Relaxed structures: W3S4Se2

One point defect at a time was put into W3S4Se2: S vacancy (site 1 of 4); Se-on-S antisite (site 4 of 4); Se interstitial. The perfect cell has 36 atoms. Its lattice was held, and the atoms relaxed.

A neutral S vacancy (site 1 of 4) in W3S4Se2 (P3m1), 36-atom cell, relaxed in PBE+D3(BJ) (VASP):
{"group": "P3m1", "cell": {"a": 6.397, "c": 18.471}, "sites": [["S", "1b", "1/3", "2/3", 0.0861], ["S", "1b", "1/3", "2/3", 0.9176], ["S", "1c", "2/3", "1/3", 0.761], ["S", "3d", 0.1666, 0.3332, 0.7611], ["S", "3d", 0.3324, 0.1662, 0.0863], ["S", "3d", 0.3336, 0.1668, 0.9174], ["S", "3d", 0.5001, 0.0003, 0.2397], ["Se", "1a", 0, 0, 0.4179], ["Se", "1c", "2/3", "1/3", 0.5838], ["Se", "3d", 0.0048, 0.5024, 0.415], ["Se", "3d", 0.1668, 0.3335, 0.5839], ["W", "1a", 0, 0, 0.0016], ["W", "1b", "1/3", "2/3", 0.6774], ["W", "1c", "2/3", "1/3", 0.3222], ["W", "3d", 0.1615, 0.323, 0.323], ["W", "3d", 0.3333, 0.1667, 0.6773], ["W", "3d", 0.5001, 0.0002, 0.0019]]}

A neutral Se-on-S antisite (site 4 of 4) in W3S4Se2 (P3m1), 36-atom cell, relaxed in PBE+D3(BJ) (VASP):
{"group": "P3m1", "cell": {"a": 6.397, "c": 18.471}, "sites": [["S", "1b", "1/3", "2/3", 0.2405], ["S", "1c", "2/3", "1/3", 0.0859], ["S", "1c", "2/3", "1/3", 0.9171], ["S", "3d", 0.1664, 0.3328, 0.0861], ["S", "3d", 0.1673, 0.3347, 0.9175], ["S", "3d", 0.3334, 0.1667, 0.2404], ["S", "3d", 0.5001, 0.0002, 0.7591], ["Se", "1a", 0, 0, 0.5833], ["Se", "1a", 0, 0, 0.7681], ["Se", "1b", "1/3", "2/3", 0.4176], ["Se", "3d", 0.3332, 0.1666, 0.4176], ["Se", "3d", 0.5002, 0.0005, 0.5817], ["W", "1a", 0, 0, 0.324], ["W", "1b", "1/3", "2/3", 0.0021], ["W", "1c", "2/3", "1/3", 0.6754], ["W", "3d", 0.168, 0.3361, 0.6754], ["W", "3d", 0.3334, 0.1667, 0.0016], ["W", "3d", 0.5, 0, 0.3241]]}

A neutral Se interstitial in W3S4Se2 (P3m1), 36-atom cell, relaxed in PBE+D3(BJ) (VASP):
37
Lattice="3.1986 -5.5401 0 -6.3971 0 0 0 0 -18.4714" pbc="T T T"
W -0.02 -5.53 -18.443
W 3.179 -5.529 -18.438
W -1.618 -2.759 -18.442
W 1.581 -2.758 -18.443
S -1.616 -4.606 -16.904
S 1.578 -4.604 -16.908
S -3.217 -1.836 -16.905
S -0.018 -1.838 -16.904
S -3.229 -3.704 -14.451
S -1.605 -0.891 -14.451
S 0 -3.694 -14.435
S -4.826 -0.907 -14.432
W -3.179 -1.858 -12.952
W -1.617 -4.566 -12.915
W 1.585 -4.608 -12.874
W -0.053 -1.857 -12.915
Se -4.782 -0.933 -11.349
Se -3.205 -3.662 -11.168
Se -1.63 -0.934 -11.168
Se -0.022 -3.681 -11.143
Se -5.662 -0.424 -9.213
Se -1.627 -2.754 -7.265
Se 1.589 -2.751 -7.248
Se -3.22 0 -7.248
Se 3.128 -5.499 -7.059
W -0.021 -3.681 -5.533
W -3.217 -3.629 -5.483
W -4.796 -0.925 -5.493
W -1.665 -0.94 -5.483
S -0.029 -5.51 -3.97
S 3.171 -5.524 -3.986
S -1.601 -2.769 -3.964
S 1.559 -2.76 -3.97
S -1.621 -4.607 -1.509
S 1.581 -4.606 -1.51
S -3.217 -1.836 -1.514
S -0.02 -1.833 -1.509
